Relaxed structures: In3Ga3N2As4

In In3Ga3N2As4, one N atom in 6 was replaced by C, O or P. All runs used one cell of 36 atoms, in which the atoms and the lattice relaxed.

In3Ga3N2As4 (Cm), relaxed in r2SCAN:
{"group": "Cm", "cell": {"a": 6.737, "b": 11.711, "c": 6.705, "beta": 109.09}, "sites": [["As", "2a", 0.1206, 0, 0.3691], ["As", "2a", 0.1266, 0.5, 0.8885], ["As", "4b", 0.1328, 0.1731, 0.8885], ["Ga", "2a", 0.0006, 0, 0.9933], ["Ga", "4b", 0.0172, 0.3339, 0.0466], ["In", "2a", 0.032, 0.5, 0.4727], ["In", "4b", 0.467, 0.3086, 0.4712], ["N", "4b", 0.1181, 0.3351, 0.3568]]}

In3Ga3N2As4 (Cm), relaxed in PBEsol:
{"group": "Cm", "cell": {"a": 6.716, "b": 11.683, "c": 6.688, "beta": 109.02}, "sites": [["As", "2a", 0.1203, 0, 0.3689], ["As", "2a", 0.1257, 0.5, 0.8878], ["As", "4b", 0.1332, 0.1733, 0.8878], ["Ga", "2a", 0.0003, 0, 0.992], ["Ga", "4b", 0.0176, 0.3339, 0.0472], ["In", "2a", 0.032, 0.5, 0.4729], ["In", "4b", 0.4667, 0.3084, 0.4713], ["N", "4b", 0.1184, 0.3352, 0.3579]]}

In3Ga3N2As4 (Cm), relaxed in r2SCANh:
{"group": "Cm", "cell": {"a": 6.723, "b": 11.672, "c": 6.686, "beta": 109.14}, "sites": [["As", "2a", 0.1206, 0, 0.369], ["As", "2a", 0.1267, 0.5, 0.8884], ["As", "4b", 0.133, 0.1731, 0.8884], ["Ga", "2a", 0.0003, 0, 0.9929], ["Ga", "4b", 0.017, 0.3339, 0.0466], ["In", "2a", 0.0319, 0.5, 0.4728], ["In", "4b", 0.467, 0.3087, 0.4713], ["N", "4b", 0.1183, 0.335, 0.3572]]}

In3Ga3N2As4 (Cm), relaxed in HSE06:
{"group": "Cm", "cell": {"a": 6.741, "b": 11.705, "c": 6.705, "beta": 109.13}, "sites": [["As", "2a", 0.1207, 0, 0.369], ["As", "2a", 0.126, 0.5, 0.8878], ["As", "4b", 0.1328, 0.1733, 0.8878], ["Ga", "2a", 0.0001, 0, 0.9923], ["Ga", "4b", 0.0173, 0.3338, 0.0474], ["In", "2a", 0.0319, 0.5, 0.4725], ["In", "4b", 0.4669, 0.3085, 0.4711], ["N", "4b", 0.1186, 0.335, 0.3579]]}

C substituting for N in In3Ga3N2As4 (Cm), 1 in 6, relaxed in r2SCAN:
36
Lattice="-1.1221 -5.8217 -6.3726 -1.1075 5.8129 -6.367 9.028 0.0082 -6.3892" pbc="T T T"
As 6.78 0.012 -16.748
As 5.683 -2.023 -13.468
As 2.262 -0.003 -13.493
As 5.689 2.022 -13.469
Ga 4.544 0.001 -12.787
Ga -2.213 -0.013 -12.743
Ga 7.919 -1.934 -12.451
Ga 4.518 -3.882 -12.447
Ga 1.146 -1.937 -12.443
Ga 1.155 1.935 -12.433
Ga 7.918 1.946 -12.428
Ga 4.536 3.884 -12.432
N 4.532 -3.899 -10.491
C 1.144 -1.923 -10.473
N 7.901 -1.917 -10.488
N 1.153 1.932 -10.474
N 7.899 1.925 -10.471
N 4.538 3.896 -10.474
As 4.536 -0.014 -10.403
In 3.673 -5.81 -9.76
In 6.612 -3.584 -9.762
In 3.216 -2.236 -9.763
In 7.069 0.008 -9.752
In 3.256 2.212 -9.767
In -0.137 -3.567 -9.749
In 0.329 -0.015 -9.741
In -0.134 3.584 -9.748
In 6.634 3.601 -9.748
As 0.031 -3.822 -7.079
As 3.432 -2.018 -7.096
As -0.03 0.009 -7.082
As 6.757 0.001 -7.099
As 3.415 2.012 -7.121
As 0.034 3.792 -7.102
Ga 2.267 -0.001 -6.408
As 2.238 -0.007 -4.021

C substituting for N in In3Ga3N2As4 (Cm), 1 in 6, relaxed in PBEsol:
36
Lattice="-1.1167 -5.8031 -6.3573 -1.1053 5.7971 -6.3539 9.0052 0.0068 -6.3764" pbc="T T T"
As 6.768 0.014 -16.704
As 2.252 -0.002 -13.468
As 5.673 -2.02 -13.443
As 5.679 2.02 -13.446
Ga 4.534 0.002 -12.765
Ga 4.506 -3.872 -12.417
Ga 1.144 -1.929 -12.41
Ga 7.901 -1.928 -12.421
Ga 1.154 1.931 -12.404
Ga 7.898 1.94 -12.398
Ga 4.525 3.874 -12.402
N 4.522 -3.887 -10.461
N 7.883 -1.911 -10.461
C 1.143 -1.915 -10.441
As 4.524 -0.015 -10.376
N 1.152 1.928 -10.446
N 7.88 1.919 -10.443
N 4.527 3.887 -10.446
In 3.668 -5.793 -9.738
In -0.137 -3.55 -9.729
In 6.594 -3.57 -9.742
In 3.207 -2.234 -9.744
In 0.336 -0.012 -9.721
In 7.055 0.008 -9.731
In 3.248 2.209 -9.748
In -0.135 3.572 -9.728
In 6.615 3.588 -9.728
As 0.035 -3.807 -7.071
As 3.428 -2.014 -7.089
As -0.033 0.011 -7.076
As 6.738 0 -7.089
As 3.407 2.011 -7.111
As 0.039 3.78 -7.092
Ga 2.262 -0.003 -6.401
Ga -1.088 5.791 -6.358
As 2.23 -0.004 -4.009

O substituting for N in In3Ga3N2As4 (Cm), 1 in 6, relaxed in r2SCAN:
36
Lattice="-1.1571 -5.8755 -6.344 -1.1602 5.8744 -6.3424 8.9864 -0.0033 -6.2933" pbc="T T T"
As 6.668 -0.02 -16.634
In 2.477 -0.005 -16.002
As 2.17 0.014 -13.363
As 5.591 -2.031 -13.347
As 5.586 2.027 -13.347
Ga 4.459 -0.005 -12.685
Ga 1.061 -1.951 -12.451
Ga 4.472 -3.928 -12.361
Ga 1.07 1.962 -12.375
Ga 7.829 -1.954 -12.342
Ga 7.824 1.939 -12.34
Ga 4.463 3.92 -12.348
O 1.059 -1.946 -10.468
N 4.476 -3.951 -10.395
N 7.834 -1.944 -10.377
N 7.821 1.925 -10.372
N 1.072 1.963 -10.409
N 4.458 3.931 -10.381
As 4.429 0.005 -10.302
In 6.58 -3.641 -9.658
In 3.241 -2.268 -9.656
In 6.979 -0.018 -9.652
In 0.217 0.055 -9.674
In 3.169 2.259 -9.671
In -0.211 3.649 -9.7
In 6.554 3.611 -9.648
As -0.014 -3.838 -7.034
As 3.374 -2.026 -7.009
As -0.052 -0.003 -7.038
As 6.709 -0.008 -7.012
As 3.38 2.027 -7.023
As -0.037 3.837 -7.044
Ga 2.235 0.004 -6.365
As 2.244 0.003 -3.982
In 0.918 2.197 -3.339
Ga 0.01 0.002 -0.039

O substituting for N in In3Ga3N2As4 (Cm), 1 in 6, relaxed in PBEsol:
36
Lattice="-1.1583 -5.8623 -6.3297 -1.1618 5.8618 -6.3286 8.9545 -0.0033 -6.2716" pbc="T T T"
As 6.631 -0.02 -16.592
In 2.458 -0.005 -15.961
As 5.567 -2.028 -13.317
As 2.149 0.016 -13.334
As 5.562 2.025 -13.317
Ga 4.436 -0.005 -12.659
Ga 1.049 -1.946 -12.415
Ga 4.451 -3.92 -12.325
Ga 7.797 -1.949 -12.305
Ga 7.791 1.933 -12.301
Ga 1.058 1.96 -12.342
Ga 4.441 3.912 -12.311
N 4.457 -3.944 -10.361
O 1.051 -1.938 -10.427
N 1.06 1.959 -10.378
N 7.803 -1.938 -10.341
As 4.407 0.007 -10.274
N 7.788 1.918 -10.335
N 4.437 3.924 -10.347
In 0.205 0.057 -9.652
In -0.22 3.639 -9.677
In 6.551 -3.63 -9.629
In 3.224 -2.265 -9.63
In 6.95 -0.018 -9.623
In 3.149 2.258 -9.644
In 6.525 3.599 -9.621
As -0.016 -3.827 -7.021
As 3.364 -2.022 -6.994
As -0.062 -0.003 -7.028
As 6.679 -0.009 -6.996
As 3.37 2.025 -7.008
As -0.041 3.826 -7.032
Ga 2.223 0.006 -6.359
As 2.234 0 -3.973
In 0.913 2.192 -3.331
Ga 0.01 0.002 -0.048

O substituting for N in In3Ga3N2As4 (Cm), 1 in 6, relaxed in HSE06:
36
Lattice="-1.1504 -5.8756 -6.3443 -1.1538 5.8746 -6.3427 9.0043 -0.0034 -6.3062" pbc="T T T"
As 6.695 -0.026 -16.654
In 2.503 -0.007 -16.016
As 5.613 -2.035 -13.365
As 2.185 0.011 -13.374
As 5.608 2.029 -13.366
Ga 4.481 -0.005 -12.698
Ga 4.493 -3.928 -12.362
Ga 1.078 -1.948 -12.438
Ga 1.084 1.956 -12.373
Ga 4.482 3.919 -12.355
Ga 7.851 -1.954 -12.348
Ga 7.847 1.939 -12.35
O 1.076 -1.942 -10.456
N 4.498 -3.951 -10.395
N 7.857 -1.944 -10.383
N 7.84 1.924 -10.382
N 1.084 1.96 -10.407
N 4.473 3.929 -10.388
As 4.445 0.007 -10.31
In 6.608 -3.643 -9.675
In 3.276 -2.269 -9.66
In 6.998 -0.02 -9.669
In 0.219 0.067 -9.675
In 3.183 2.262 -9.678
In 6.57 3.607 -9.665
In -0.197 3.65 -9.707
As -0.005 -3.831 -7.041
As 3.38 -2.032 -7.019
As -0.043 -0.006 -7.041
As 6.722 -0.007 -7.028
As 3.392 2.036 -7.027
As -0.023 3.833 -7.048
Ga 2.249 0.008 -6.374
As 2.254 0.007 -3.985
In 0.915 2.191 -3.343
Ga 0.012 0.002 -0.05

P substituting for N in In3Ga3N2As4 (Cm), 1 in 6, relaxed in r2SCAN:
36
Lattice="-1.1521 -5.9098 -6.4011 -1.1532 5.9086 -6.3998 9.0508 -0.0015 -6.3703" pbc="T T T"
As 6.694 -0.028 -16.775
In 2.545 0.006 -16.196
As 2.235 0.058 -13.576
As 5.646 -2.057 -13.49
As 5.652 2.04 -13.483
Ga 4.522 -0.016 -12.845
Ga 4.526 -3.951 -12.487
Ga 7.89 -1.97 -12.472
Ga 1.1 1.975 -12.491
Ga 4.53 3.937 -12.457
Ga 7.893 1.96 -12.425
N 4.582 -3.99 -10.521
P 1.101 -1.932 -10.493
N 7.885 -1.949 -10.504
As 4.505 0.007 -10.46
N 7.831 1.91 -10.459
N 1.088 2.035 -10.519
N 4.516 3.949 -10.49
In 6.669 -3.676 -9.764
In 3.217 2.253 -9.813
In 3.472 -2.293 -9.667
In 7.005 -0.033 -9.747
In 0.137 0.245 -9.654
In 6.6 3.616 -9.728
As 3.432 2.012 -7.177
As -0.073 3.854 -7.166
As 6.766 -0.014 -7.081
As -0.022 -3.898 -7.041
As 3.433 -2.029 -7.037
As -0.06 0.026 -7.037
Ga 2.262 0.02 -6.437
Ga 2.245 3.961 -6.423
Ga -1.147 5.89 -6.388
As 2.275 -0.016 -4.043
In 0.949 -2.195 -3.422
In 0.831 2.062 -3.275

P substituting for N in In3Ga3N2As4 (Cm), 1 in 6, relaxed in PBEsol:
36
Lattice="-1.151 -5.8953 -6.3865 -1.1526 5.8944 -6.3853 9.0208 -0.0019 -6.3516" pbc="T T T"
As 6.667 -0.034 -16.731
In 2.534 0.005 -16.154
As 5.627 -2.055 -13.46
As 2.218 0.064 -13.546
As 5.633 2.035 -13.454
Ga 4.503 -0.017 -12.821
Ga 4.511 -3.943 -12.452
Ga 1.092 1.974 -12.457
Ga 7.862 -1.965 -12.437
Ga 7.863 1.953 -12.386
Ga 4.513 3.927 -12.422
N 4.567 -3.984 -10.488
P 1.093 -1.924 -10.467
N 7.855 -1.943 -10.471
N 1.08 2.034 -10.488
N 4.498 3.94 -10.456
As 4.479 0.006 -10.434
N 7.8 1.901 -10.423
In 3.2 2.251 -9.788
In 6.647 -3.667 -9.738
In 6.975 -0.036 -9.72
In 6.573 3.602 -9.7
In 3.456 -2.295 -9.643
In 0.135 0.248 -9.631
As 3.427 2.009 -7.163
As -0.078 3.839 -7.153
As 6.739 -0.016 -7.066
As -0.022 -3.887 -7.029
As 3.424 -2.023 -7.021
As -0.066 0.026 -7.024
Ga 2.254 0.023 -6.429
Ga 2.236 3.953 -6.411
Ga -1.145 5.874 -6.378
As 2.268 -0.012 -4.033
In 0.942 -2.187 -3.413
In 0.823 2.061 -3.268

P substituting for N in In3Ga3N2As4 (Cm), 1 in 6, relaxed in r2SCANh:
36
Lattice="-1.1515 -5.8902 -6.3806 -1.1515 5.8882 -6.3787 9.0329 -0.001 -6.3481" pbc="T T T"
As 6.678 -0.029 -16.719
In 2.536 0.006 -16.14
As 2.232 0.057 -13.53
As 5.637 -2.05 -13.447
As 5.643 2.032 -13.441
Ga 4.512 -0.015 -12.805
Ga 4.517 -3.936 -12.446
Ga 7.874 -1.963 -12.431
Ga 1.097 1.968 -12.45
Ga 7.876 1.955 -12.383
Ga 4.52 3.922 -12.415
N 4.57 -3.975 -10.484
P 1.096 -1.927 -10.459
N 7.866 -1.943 -10.467
N 1.082 2.027 -10.482
N 4.504 3.934 -10.452
As 4.494 0.008 -10.424
N 7.813 1.904 -10.421
In 3.207 2.244 -9.781
In 6.653 -3.664 -9.732
In 6.987 -0.033 -9.713
In 6.583 3.605 -9.694
In 3.461 -2.285 -9.635
In 0.133 0.242 -9.62
As 3.429 2.004 -7.156
As 6.756 -0.013 -7.056
As -0.071 3.84 -7.145
As -0.02 -3.885 -7.02
As 3.429 -2.022 -7.013
As -0.057 0.026 -7.012
Ga 2.258 0.02 -6.416
Ga 2.24 3.947 -6.406
Ga -1.144 5.87 -6.37
As 2.269 -0.016 -4.027
In 0.944 -2.187 -3.411
In 0.826 2.055 -3.264

P substituting for N in In3Ga3N2As4 (Cm), 1 in 6, relaxed in HSE06:
36
Lattice="-1.1547 -5.9074 -6.3987 -1.1547 5.9056 -6.397 9.0594 -0.001 -6.3664" pbc="T T T"
As 6.7 -0.029 -16.767
In 2.544 0.006 -16.186
As 2.236 0.059 -13.571
As 5.654 -2.057 -13.488
As 5.66 2.04 -13.482
Ga 4.525 -0.015 -12.844
Ga 4.532 -3.948 -12.476
Ga 7.897 -1.968 -12.462
Ga 1.099 1.976 -12.48
Ga 7.899 1.96 -12.414
Ga 4.534 3.934 -12.446
N 4.585 -3.988 -10.508
P 1.1 -1.933 -10.485
N 7.889 -1.949 -10.492
As 4.506 0.006 -10.454
N 1.085 2.034 -10.507
N 4.518 3.946 -10.477
N 7.836 1.909 -10.446
In 6.674 -3.675 -9.762
In 3.217 2.252 -9.809
In 3.471 -2.295 -9.664
In 7.007 -0.033 -9.744
In 0.137 0.244 -9.651
In 6.603 3.615 -9.723
As 3.441 2.011 -7.179
As -0.073 3.849 -7.168
As 6.773 -0.014 -7.08
As -0.02 -3.895 -7.044
As 3.44 -2.029 -7.036
As -0.059 0.027 -7.037
Ga 2.265 0.02 -6.439
Ga 2.246 3.958 -6.424
Ga -1.148 5.887 -6.391
As 2.275 -0.015 -4.039
In 0.947 -2.193 -3.422
In 0.826 2.063 -3.277
